NbRh5In4 (P4/mmm)

The starting structure is a calculated one from the Alexandria database (agm003649027).

How was it computed?
Our DFT code relaxed the cell in r2SCAN, with our DFT code's soft PAW datasets, plane waves to 500 eV, Gaussian smearing of 0.1 eV. That geometry also served for the hybrid HSE06 (our DFT code). A copy was also relaxed with PBEsol (our DFT code).

Computing times, on virtual CPUs of a shared AMD EPYC server
Method | k-points | One run
r2SCAN (our DFT code) | 11×11×2 | 62 s on 1 CPU
r2SCAN (VASP) | 11×11×2 | not given
PBEsol (our DFT code) | 11×11×2 | 34 s on 1 CPU
r2SCAN (our DFT code, second run) | 11×11×2 | 37 s on 1 CPU
HSE06 (our DFT code) | 10×10×2 | 44 s on 6 CPUs
HISS (our DFT code) | 10×10×2 | 50 s on 6 CPUs
One run is the wall time to compute the 10-atom cell from scratch, at fixed geometry with those k-points, plus any analysis of its bands, orbitals and charges, which differs between methods.

HSE06 tends to make a metal's bands too wide and its moments too large, so a GGA is often nearer to measurement. The density of states is a broadened average over interpolated bands, and can be 20% or more from the value at the Fermi level itself.

Where are the atoms?
The crystal is tetragonal (P4/mmm). Its primitive cell in JSON:
{"lattice_angstrom": [[3.0626, 0.0, 0.0], [0.0, 3.0626, 0.0], [0.0, 0.0, 17.4036]], "species": ["Nb", "Rh", "Rh", "Rh", "Rh", "Rh", "In", "In", "In", "In"], "fractional": [[0.0, 0.0, 0.0], [0.5, 0.5, 0.5], [0.5, 0.5, 0.099], [0.5, 0.5, 0.901], [0.5, 0.5, 0.3019], [0.5, 0.5, 0.6981], [0.0, 0.0, 0.2022], [0.0, 0.0, 0.7978], [0.0, 0.0, 0.401], [0.0, 0.0, 0.599]]}

What does the calculation predict?
Property | Method and value
Formation energy (eV/atom) | r2SCAN gives −0.490, PBEsol gives −0.419
Volume per atom (Å³) | r2SCAN gives 16.32, PBEsol gives 16.07
Bulk modulus (GPa) | PBEsol gives 184
Density of states at E_F (states/eV per atom) | r2SCAN gives 0.54, HSE06 gives 0.40, PBEsol gives 0.54

It has no band gap in r2SCAN, and the states at the Fermi level are mainly Rh d and Nb d. It has none in HSE06 or HISS either.

What is known of its stability?
At 0 K, PBEsol finds no imaginary vibration at the zone centre.